Relaxed structures: Zr4IrGa

Films of Zr4IrGa with (100) faces were cut to different thicknesses. Each has the bulk's composition, and bare surfaces. The in-plane lattice was held at the bulk's, and all atoms relaxed.

Zr4IrGa (I422), relaxed in r2SCAN+SOC:
{"group": "I422", "cell": {"a": 6.668, "c": 5.412}, "sites": [["Ga", "2b", 0, 0, 0.5], ["Ir", "2a", 0, 0, 0], ["Zr", "8j", 0.1603, 0.3397, 0.75]]}

The (100) surface of Zr4IrGa (I422), 6.6 Å film, relaxed in r2SCAN:
12
Lattice="6.6664 0 0 0 5.4134 0 0 0 18.4199" pbc="T T F"
Zr 1.15 1.435 6.81
Zr 5.516 3.978 6.81
Ir 3.333 2.707 7.316
Ga 3.333 0 7.468
Zr 5.548 1.328 8.64
Zr 1.118 4.085 8.64
Zr 2.215 1.379 9.78
Zr 4.451 4.035 9.78
Ga 0 2.707 10.952
Ir 0 0 11.104
Zr 4.483 1.271 11.61
Zr 2.183 4.142 11.61

The (100) surface of Zr4IrGa (I422), 6.6 Å film, relaxed in PBEsol:
12
Lattice="6.6177 0 0 0 5.3288 0 0 0 18.4199" pbc="T T F"
Zr 1.104 1.416 6.843
Zr 5.513 3.912 6.843
Ir 3.309 2.664 7.339
Ga 3.309 0 7.448
Zr 5.501 1.303 8.658
Zr 1.117 4.025 8.658
Zr 2.192 1.361 9.762
Zr 4.426 3.968 9.762
Ga 0 2.664 10.972
Ir 0 0 11.081
Zr 4.413 1.248 11.577
Zr 2.204 4.081 11.577

The (100) surface of Zr4IrGa (I422), 6.6 Å film, relaxed in r2SCAN+SOC:
12
Lattice="6.6679 0 0 0 5.412 0 0 0 18.4199" pbc="T T F"
Zr 1.148 1.433 6.805
Zr 5.52 3.978 6.805
Ir 3.334 2.706 7.326
Ga 3.334 0 7.467
Zr 5.549 1.329 8.642
Zr 1.119 4.083 8.642
Zr 2.215 1.377 9.778
Zr 4.452 4.035 9.778
Ga 0 2.706 10.953
Ir 0 0 11.094
Zr 4.482 1.272 11.615
Zr 2.186 4.139 11.615

The (100) surface of Zr4IrGa (I422), 9.9 Å film, relaxed in r2SCAN:
18
Lattice="6.6664 0 0 0 5.4134 0 0 0 21.7287" pbc="T T F"
Zr 1.166 1.452 6.765
Zr 5.5 3.961 6.765
Ir 3.333 2.707 7.353
Ga 3.333 0 7.517
Zr 5.575 1.329 8.614
Zr 1.091 4.084 8.614
Zr 2.269 1.379 9.799
Zr 4.397 4.035 9.799
Ir 0 0 10.864
Ga 0 2.707 10.864
Zr 4.397 1.379 11.93
Zr 2.269 4.035 11.93
Zr 1.091 1.329 13.114
Zr 5.575 4.084 13.114
Ga 3.333 0 14.212
Ir 3.333 2.707 14.375
Zr 5.5 1.452 14.963
Zr 1.166 3.961 14.963

The (100) surface of Zr4IrGa (I422), 9.9 Å film, relaxed in PBEsol:
18
Lattice="6.6177 0 0 0 5.3288 0 0 0 21.7287" pbc="T T F"
Zr 1.12 1.439 6.819
Zr 5.498 3.89 6.819
Ir 3.309 2.664 7.382
Ga 3.309 0 7.508
Zr 5.524 1.298 8.643
Zr 1.094 4.031 8.643
Zr 2.269 1.356 9.808
Zr 4.349 3.973 9.808
Ir 0 0 10.864
Ga 0 2.664 10.864
Zr 4.349 1.356 11.921
Zr 2.269 3.973 11.921
Zr 1.094 1.298 13.085
Zr 5.524 4.031 13.085
Ga 3.309 0 14.221
Ir 3.309 2.664 14.347
Zr 5.498 1.439 14.909
Zr 1.12 3.89 14.909

The (100) surface of Zr4IrGa (I422), 9.9 Å film, relaxed in r2SCAN+SOC:
18
Lattice="6.6679 0 0 0 5.412 0 0 0 21.7287" pbc="T T F"
Zr 1.168 1.451 6.753
Zr 5.5 3.961 6.753
Ir 3.334 2.706 7.365
Ga 3.334 0 7.518
Zr 5.581 1.33 8.614
Zr 1.087 4.082 8.614
Zr 2.266 1.376 9.795
Zr 4.402 4.036 9.795
Ir 0 0 10.864
Ga 0 2.706 10.864
Zr 4.402 1.376 11.934
Zr 2.266 4.036 11.934
Zr 1.087 1.33 13.115
Zr 5.581 4.082 13.115
Ga 3.334 0 14.211
Ir 3.334 2.706 14.364
Zr 5.5 1.451 14.975
Zr 1.168 3.961 14.975

The (100) surface of Zr4IrGa (I422), 13.2 Å film, relaxed in r2SCAN:
24
Lattice="6.6664 0 0 0 5.4134 0 0 0 25.0375" pbc="T T F"
Zr 1.155 1.443 6.756
Zr 5.511 3.971 6.756
Ir 3.333 2.707 7.339
Ga 3.333 0 7.489
Zr 5.575 1.335 8.601
Zr 1.092 4.078 8.601
Zr 2.252 1.37 9.757
Zr 4.415 4.044 9.757
Ir 0 0 10.949
Ga 0 2.707 10.865
Zr 4.402 1.343 11.895
Zr 2.265 4.07 11.895
Zr 1.068 1.364 13.142
Zr 5.598 4.05 13.142
Ir 3.333 2.707 14.089
Ga 3.333 0 14.173
Zr 5.585 1.337 15.281
Zr 1.082 4.076 15.281
Zr 2.241 1.371 16.437
Zr 4.425 4.042 16.437
Ga 0 2.707 17.548
Ir 0 0 17.699
Zr 4.489 1.264 18.281
Zr 2.178 4.149 18.281

The (100) surface of Zr4IrGa (I422), 13.2 Å film, relaxed in PBEsol:
24
Lattice="6.6177 0 0 0 5.3288 0 0 0 25.0375" pbc="T T F"
Zr 1.109 1.428 6.817
Zr 5.508 3.901 6.817
Ir 3.309 2.664 7.386
Ga 3.309 0 7.495
Zr 5.526 1.306 8.64
Zr 1.091 4.023 8.64
Zr 2.248 1.349 9.777
Zr 4.369 3.98 9.777
Ga 0 2.664 10.876
Ir 0 0 10.953
Zr 4.363 1.32 11.894
Zr 2.255 4.009 11.894
Zr 1.054 1.345 13.143
Zr 5.564 3.984 13.143
Ir 3.309 2.664 14.085
Ga 3.309 0 14.162
Zr 5.557 1.316 15.261
Zr 1.06 4.013 15.261
Zr 2.218 1.359 16.397
Zr 4.4 3.97 16.397
Ga 0 2.664 17.542
Ir 0 0 17.651
Zr 4.418 1.236 18.22
Zr 2.2 4.092 18.22

The (100) surface of Zr4IrGa (I422), 13.2 Å film, relaxed in r2SCAN+SOC:
24
Lattice="6.6679 0 0 0 5.412 0 0 0 25.0375" pbc="T T F"
Zr 1.157 1.443 6.748
Zr 5.511 3.969 6.748
Ir 3.334 2.706 7.345
Ga 3.334 0 7.489
Zr 5.579 1.335 8.601
Zr 1.089 4.077 8.601
Zr 2.25 1.369 9.753
Zr 4.418 4.043 9.753
Ir 0 0 10.947
Ga 0 2.706 10.865
Zr 4.404 1.343 11.896
Zr 2.264 4.069 11.896
Zr 1.07 1.363 13.141
Zr 5.598 4.049 13.141
Ir 3.334 2.706 14.091
Ga 3.334 0 14.173
Zr 5.584 1.337 15.284
Zr 1.084 4.075 15.284
Zr 2.245 1.371 16.436
Zr 4.423 4.041 16.436
Ga 0 2.706 17.548
Ir 0 0 17.693
Zr 4.491 1.263 18.29
Zr 2.177 4.149 18.29

The (100) surface of Zr4IrGa (I422), 16.5 Å film, relaxed in r2SCAN:
30
Lattice="6.6664 0 0 0 5.4134 0 0 0 28.3463" pbc="T T F"
Zr 1.158 1.446 6.74
Zr 5.508 3.968 6.74
Ir 3.333 2.707 7.329
Ga 3.333 0 7.48
Zr 5.575 1.334 8.589
Zr 1.091 4.079 8.589
Zr 2.26 1.373 9.752
Zr 4.407 4.041 9.752
Ga 0 2.707 10.844
Ir 0 0 10.934
Zr 4.393 1.354 11.878
Zr 2.274 4.06 11.878
Zr 1.088 1.362 13.092
Zr 5.579 4.052 13.092
Ga 3.333 0 14.173
Ir 3.333 2.707 14.173
Zr 5.579 1.362 15.254
Zr 1.088 4.052 15.254
Zr 2.274 1.354 16.469
Zr 4.393 4.06 16.469
Ir 0 0 17.412
Ga 0 2.707 17.502
Zr 4.407 1.373 18.594
Zr 2.26 4.041 18.594
Zr 1.091 1.334 19.757
Zr 5.575 4.079 19.757
Ga 3.333 0 20.866
Ir 3.333 2.707 21.017
Zr 5.508 1.446 21.607
Zr 1.158 3.968 21.607

The (100) surface of Zr4IrGa (I422), 16.5 Å film, relaxed in PBEsol:
30
Lattice="6.6177 0 0 0 5.3288 0 0 0 28.3463" pbc="T T F"
Zr 1.113 1.433 6.813
Zr 5.505 3.896 6.813
Ir 3.309 2.664 7.386
Ga 3.309 0 7.498
Zr 5.529 1.303 8.64
Zr 1.089 4.026 8.64
Zr 2.255 1.351 9.783
Zr 4.363 3.978 9.783
Ga 0 2.664 10.866
Ir 0 0 10.952
Zr 4.355 1.33 11.888
Zr 2.263 3.999 11.888
Zr 1.075 1.341 13.105
Zr 5.543 3.987 13.105
Ga 3.309 0 14.173
Ir 3.309 2.664 14.173
Zr 5.543 1.341 15.241
Zr 1.075 3.987 15.241
Zr 2.263 1.33 16.458
Zr 4.355 3.999 16.458
Ir 0 0 17.394
Ga 0 2.664 17.48
Zr 4.363 1.351 18.563
Zr 2.255 3.978 18.563
Zr 1.089 1.303 19.707
Zr 5.529 4.026 19.707
Ga 3.309 0 20.848
Ir 3.309 2.664 20.96
Zr 5.505 1.433 21.533
Zr 1.113 3.896 21.533

The (100) surface of Zr4IrGa (I422), 16.5 Å film, relaxed in r2SCAN+SOC:
30
Lattice="6.6679 0 0 0 5.412 0 0 0 28.3463" pbc="T T F"
Zr 1.159 1.446 6.731
Zr 5.509 3.966 6.731
Ir 3.334 2.706 7.334
Ga 3.334 0 7.479
Zr 5.581 1.332 8.588
Zr 1.087 4.08 8.588
Zr 2.258 1.372 9.747
Zr 4.41 4.04 9.747
Ga 0 2.706 10.843
Ir 0 0 10.934
Zr 4.394 1.352 11.877
Zr 2.274 4.06 11.877
Zr 1.091 1.361 13.09
Zr 5.577 4.051 13.09
Ga 3.334 0 14.173
Ir 3.334 2.706 14.173
Zr 5.577 1.361 15.257
Zr 1.091 4.051 15.257
Zr 2.274 1.352 16.47
Zr 4.394 4.06 16.47
Ir 0 0 17.412
Ga 0 2.706 17.503
Zr 4.41 1.372 18.599
Zr 2.258 4.04 18.599
Zr 1.087 1.332 19.758
Zr 5.581 4.08 19.758
Ga 3.334 0 20.868
Ir 3.334 2.706 21.013
Zr 5.509 1.446 21.615
Zr 1.159 3.966 21.615
